Computed properties of LaGeN2F (Cmcm)

LaGeN2F was derived from LaCN2F (Cmcm) by replacing C by Ge.

Our DFT code relaxed the cell in r2SCAN, with our DFT code's soft PAW datasets, plane waves to 500 eV, Gaussian smearing of 0.02 eV. That geometry also served for the hybrid HSE06 (our DFT code). A copy was also relaxed with PBEsol (our DFT code).

Computing times, on virtual CPUs of a shared AMD EPYC server
Method | k-points | One run
r2SCAN (our DFT code) | 8×8×4 | 87 s on 1 CPU
PBEsol (our DFT code) | 8×8×4 | 34 s on 1 CPU
HSE06 (our DFT code) | 4×4×2 | 66 s on 1 CPU
DD-RSH-CAM+SOC (our DFT code) | 4×4×2 | 7.2 min on 2 CPUs
One run is the wall time to compute the 10-atom cell from scratch, at fixed geometry with those k-points, plus any analysis of its bands, orbitals and charges, which differs between methods. One run of DD-RSH-CAM+SOC (our DFT code) leaves out the run for its permittivity. Semilocal runs correct the energies, forces and stresses of HSE06 (our DFT code) for a coarse k-mesh, and a single run's time leaves them out.

The cell's proportions changed by 31% as it relaxed. The HSE06 k-mesh is coarse, which can put its gap about 0.05 eV off.

data_LaGeN2F
_symmetry_space_group_name_H-M 'Cmcm'
_symmetry_Int_Tables_number 63
_cell_length_a 3.718
_cell_length_b 10.998
_cell_length_c 7.791
_cell_angle_alpha 90
_cell_angle_beta 90
_cell_angle_gamma 90
loop_
_atom_site_label
_atom_site_fract_x
_atom_site_fract_y
_atom_site_fract_z
Ge1 0 0 0
N1 0 0.1478 0.0554
F1 0 0.3974 0.25
La1 0 0.738 0.25

Property | Method and value
Band gap (eV) | r2SCAN gives 1.89, HSE06 gives 2.61, PBEsol gives 1.34
Formation energy (eV/atom) | r2SCAN gives −1.290, PBEsol gives −1.160
Volume per atom (Å³) | r2SCAN gives 15.93, PBEsol gives 15.29
Mean static permittivity | r2SCAN gives 19.2
Bulk modulus (GPa) | PBEsol gives 55
Harmonic-mean electron mass (m_e) | r2SCAN gives 0.692, HSE06 gives 0.624, PBEsol gives 0.658

In r2SCAN the gap is direct; the valence edge is mainly N p; the conduction edge is mainly Ge p and La d. The hybrid DD-RSH-CAM+SOC in our DFT code disagrees on the band gap, giving 3.35 eV. PBEsol in the program GPAW has no result, as its relaxation didn't settle in 14 steps.

At 0 K, r2SCAN finds no imaginary vibration at the zone centre, though PBEsol finds it unstable, with imaginary vibration at the zone centre (down to 32i cm⁻¹).